Relaxed structures: In3Ga2AlN6

In In3Ga2AlN6, one N atom in 24 (site 5 of 6) was replaced by C or O. All runs used one cell of 48 atoms, in which the atoms and the lattice relaxed.

In3Ga2AlN6 (P3m1), relaxed in PBE (VASP):
{"group": "P3m1", "cell": {"a": 3.379, "c": 16.616}, "sites": [["Al", "1c", "2/3", "1/3", 0.6558], ["Ga", "1b", "1/3", "2/3", 0.1695], ["Ga", "1b", "1/3", "2/3", 0.5051], ["In", "1b", "1/3", "2/3", 0.8211], ["In", "1c", "2/3", "1/3", 0.0025], ["In", "1c", "2/3", "1/3", 0.338], ["N", "1b", "1/3", "2/3", 0.0523], ["N", "1b", "1/3", "2/3", 0.388], ["N", "1b", "1/3", "2/3", 0.6881], ["N", "1c", "2/3", "1/3", 0.2057], ["N", "1c", "2/3", "1/3", 0.5419], ["N", "1c", "2/3", "1/3", 0.872]]}

O substituting for N (site 5 of 6) in In3Ga2AlN6 (P3m1), 1 in 24, relaxed in PBE (VASP):
{"group": "P3m1", "cell": {"a": 6.755, "c": 16.691}, "sites": [["Al", "1b", "1/3", "2/3", 0.3448], ["Al", "3d", 0.3335, 0.1667, 0.3448], ["Ga", "1a", 0, 0, 0.4949], ["Ga", "1a", 0, 0, 0.8236], ["Ga", "3d", 0.0001, 0.5001, 0.4947], ["Ga", "3d", 0.0016, 0.5008, 0.8297], ["In", "1a", 0, 0, 0.1802], ["In", "1b", "1/3", "2/3", 0.6614], ["In", "1b", "1/3", "2/3", 0.9998], ["In", "3d", 0.334, 0.167, 0.661], ["In", "3d", 0.3396, 0.1698, 0.9992], ["In", "3d", 0.5001, 0.0001, 0.1801], ["N", "1a", 0, 0, 0.3126], ["N", "1a", 0, 0, 0.612], ["N", "1b", "1/3", "2/3", 0.129], ["N", "1b", "1/3", "2/3", 0.4584], ["N", "1b", "1/3", "2/3", 0.7939], ["N", "3d", 0.0002, 0.5001, 0.6117], ["N", "3d", 0.0014, 0.5007, 0.9471], ["N", "3d", 0.3322, 0.1661, 0.1278], ["N", "3d", 0.3329, 0.1665, 0.7945], ["N", "3d", 0.3332, 0.1666, 0.4584], ["N", "3d", 0.5, 0.0001, 0.3127], ["O", "1a", 0, 0, 0.9443]]}
